Relaxed structures: Pt2GeSi

Biaxial strain was applied to Pt2GeSi in the (001) plane. Positive strain is tensile. Indices refer to the conventional cell of the ordered crystal (Pmc21). The atoms and the rest of the lattice relaxed, so that the only stress is the imposed one.

Pt2GeSi (Pmc21), -2% biaxial strain in the (001) plane, relaxed in PBE (GPAW):
{"group": "Pmc2_1", "cell": {"a": 3.622, "b": 5.968, "c": 5.879}, "sites": [["Ge", "2b", 0.5, 0.1621, 0.8163], ["Pt", "2a", 0, 0.068, 0.4961], ["Pt", "2b", 0.5, 0.4525, 0.5051], ["Si", "2a", 0, 0.3321, 0.1825]]}

Pt2GeSi (Pmc21), -1% biaxial strain in the (001) plane, relaxed in PBE (GPAW):
{"group": "Pmc2_1", "cell": {"a": 3.659, "b": 6.029, "c": 5.807}, "sites": [["Ge", "2b", 0.5, 0.1617, 0.817], ["Pt", "2a", 0, 0.0676, 0.4949], ["Pt", "2b", 0.5, 0.452, 0.505], ["Si", "2a", 0, 0.334, 0.1831]]}

Pt2GeSi (Pmc21), +2% biaxial strain in the (001) plane, relaxed in PBE (GPAW):
{"group": "Pmc2_1", "cell": {"a": 3.77, "b": 6.212, "c": 5.631}, "sites": [["Ge", "2b", 0.5, 0.1597, 0.8174], ["Pt", "2a", 0, 0.0673, 0.4895], ["Pt", "2b", 0.5, 0.4522, 0.5063], ["Si", "2a", 0, 0.3403, 0.1867]]}

Pt2GeSi (Pmc21), +2% biaxial strain in the (001) plane, other dimensions held, relaxed in PBE (GPAW):
{"group": "Pmc2_1", "cell": {"a": 3.77, "b": 6.212, "c": 5.741}, "sites": [["Ge", "2b", 0.5, 0.1597, 0.8152], ["Pt", "2a", 0, 0.0676, 0.4874], ["Pt", "2b", 0.5, 0.4547, 0.5101], ["Si", "2a", 0, 0.3389, 0.1872]]}
